Relaxed structures: Ni3Ge

In Ni3Ge, one Ge atom in 8 was replaced by Ag, Cd or Pt. All runs used one cell of 32 atoms, in which the atoms and the lattice relaxed.

Ni3Ge (Pm-3m), relaxed in HSEsol:
{"group": "Pm-3m", "cell": {"a": 3.494}, "sites": [["Ge", "1a", 0, 0, 0], ["Ni", "3c", 0, 0.5, 0.5]]}

Ag substituting for Ge in Ni3Ge (Pm-3m), 1 in 8, spin-polarized, relaxed in r2SCAN:
{"group": "Pm-3m", "cell": {"a": 7.098}, "sites": [["Ag", "1a", 0, 0, 0], ["Ge", "1b", 0.5, 0.5, 0.5], ["Ge", "3c", 0, 0.5, 0.5], ["Ge", "3d", 0, 0, 0.5], ["Ni", "12i", 0, 0.2562, 0.2562], ["Ni", "12j", 0.2517, 0.2517, 0.5]]}

Ag substituting for Ge in Ni3Ge (Pm-3m), 1 in 8, spin-polarized, relaxed in PBEsol:
{"group": "Pm-3m", "cell": {"a": 7.078}, "sites": [["Ag", "1a", 0, 0, 0], ["Ge", "1b", 0.5, 0.5, 0.5], ["Ge", "3c", 0, 0.5, 0.5], ["Ge", "3d", 0, 0, 0.5], ["Ni", "12i", 0, 0.2558, 0.2558], ["Ni", "12j", 0.2516, 0.2516, 0.5]]}

Cd substituting for Ge in Ni3Ge (Pm-3m), 1 in 8, relaxed in r2SCAN:
{"group": "Pm-3m", "cell": {"a": 7.104}, "sites": [["Cd", "1a", 0, 0, 0], ["Ge", "1b", 0.5, 0.5, 0.5], ["Ge", "3c", 0, 0.5, 0.5], ["Ge", "3d", 0, 0, 0.5], ["Ni", "12i", 0, 0.2569, 0.2569], ["Ni", "12j", 0.2519, 0.2519, 0.5]]}

Cd substituting for Ge in Ni3Ge (Pm-3m), 1 in 8, relaxed in PBEsol:
{"group": "Pm-3m", "cell": {"a": 7.088}, "sites": [["Cd", "1a", 0, 0, 0], ["Ge", "1b", 0.5, 0.5, 0.5], ["Ge", "3c", 0, 0.5, 0.5], ["Ge", "3d", 0, 0, 0.5], ["Ni", "12i", 0, 0.2566, 0.2566], ["Ni", "12j", 0.2518, 0.2518, 0.5]]}

Pt substituting for Ge in Ni3Ge (Pm-3m), 1 in 8, relaxed in r2SCAN:
{"group": "Pm-3m", "cell": {"a": 7.089}, "sites": [["Ge", "1b", 0.5, 0.5, 0.5], ["Ge", "3c", 0, 0.5, 0.5], ["Ge", "3d", 0, 0, 0.5], ["Ni", "12i", 0, 0.2537, 0.2537], ["Ni", "12j", 0.2512, 0.2512, 0.5], ["Pt", "1a", 0, 0, 0]]}

Pt substituting for Ge in Ni3Ge (Pm-3m), 1 in 8, relaxed in PBEsol:
{"group": "Pm-3m", "cell": {"a": 7.072}, "sites": [["Ge", "1b", 0.5, 0.5, 0.5], ["Ge", "3c", 0, 0.5, 0.5], ["Ge", "3d", 0, 0, 0.5], ["Ni", "12i", 0, 0.2533, 0.2533], ["Ni", "12j", 0.251, 0.251, 0.5], ["Pt", "1a", 0, 0, 0]]}

Pt substituting for Ge in Ni3Ge (Pm-3m), 1 in 8, relaxed in HSE06:
{"group": "Pm-3m", "cell": {"a": 7.081}, "sites": [["Ge", "1b", 0.5, 0.5, 0.5], ["Ge", "3c", 0, 0.5, 0.5], ["Ge", "3d", 0, 0, 0.5], ["Ni", "12i", 0, 0.2541, 0.2541], ["Ni", "12j", 0.2513, 0.2513, 0.5], ["Pt", "1a", 0, 0, 0]]}

Pt substituting for Ge in Ni3Ge (Pm-3m), 1 in 8, relaxed in HSEsol:
{"group": "Pm-3m", "cell": {"a": 7.01}, "sites": [["Ge", "1b", 0.5, 0.5, 0.5], ["Ge", "3c", 0, 0.5, 0.5], ["Ge", "3d", 0, 0, 0.5], ["Ni", "12i", 0, 0.2539, 0.2539], ["Ni", "12j", 0.2513, 0.2513, 0.5], ["Pt", "1a", 0, 0, 0]]}
